Relaxed structures: WTiO4

In WTiO4, one Ti atom in 4 was replaced by Al or Sc. All runs used one cell of 24 atoms, in which the atoms and the lattice relaxed.

Al substituting for Ti in WTiO4 (Imm2), 1 in 4, relaxed in PBEsol:
{"group": "Fmm2", "cell": {"a": 7.724, "b": 12.103, "c": 17.804}, "sites": [["Al", "4a", 0, 0, 0.1896], ["O", "4a", 0, 0, 0.0862], ["O", "4a", 0, 0, 0.5854], ["O", "8b", 0.25, 0.25, 0.3294], ["O", "8c", 0, 0.1231, 0.2451], ["O", "8c", 0, 0.1251, 0.7536], ["O", "8c", 0, 0.2412, 0.4139], ["O", "8d", 0.2428, 0, 0.1683], ["O", "16e", 0.2481, 0.126, 0.0018], ["Ti", "4a", 0, 0, 0.6963], ["Ti", "8b", 0.25, 0.25, 0.4428], ["W", "8c", 0, 0.2424, 0.3054], ["W", "8d", 0.2496, 0, 0.0592]]}

Sc substituting for Ti in WTiO4 (Imm2), 1 in 4, relaxed in PBEsol:
24
Lattice="6.4798 -3.9843 0.0002 -6.4798 -3.9843 -0.0002 -0.0003 -3.9843 -7.8483" pbc="T T T"
W -1.642 -9.956 -6.9
O -1.635 -7.963 -6.89
O 4.845 -7.965 -6.89
W -1.625 -5.972 -6.895
O 0.06 -5.972 -6.097
O 3.153 -5.972 -6.102
O -0.083 -9.956 -5.964
O -3.181 -5.972 -5.956
Ti 1.608 -5.972 -5.128
Sc -4.876 -5.972 -4.941
O 1.61 -7.879 -4.662
O 1.61 -4.064 -4.662
O 1.606 -5.972 -3.137
W 1.603 -8.001 -2.756
O -4.874 -5.972 -2.761
W 1.603 -3.942 -2.756
O 0.02 -7.919 -1.869
O 0.02 -4.025 -1.869
O 3.184 -4.026 -1.862
O -3.296 -3.933 -1.862
O -1.647 -5.972 -0.984
Ti -1.637 -3.981 -0.975
Ti 4.843 -3.978 -0.975
O -1.626 -1.987 -0.976
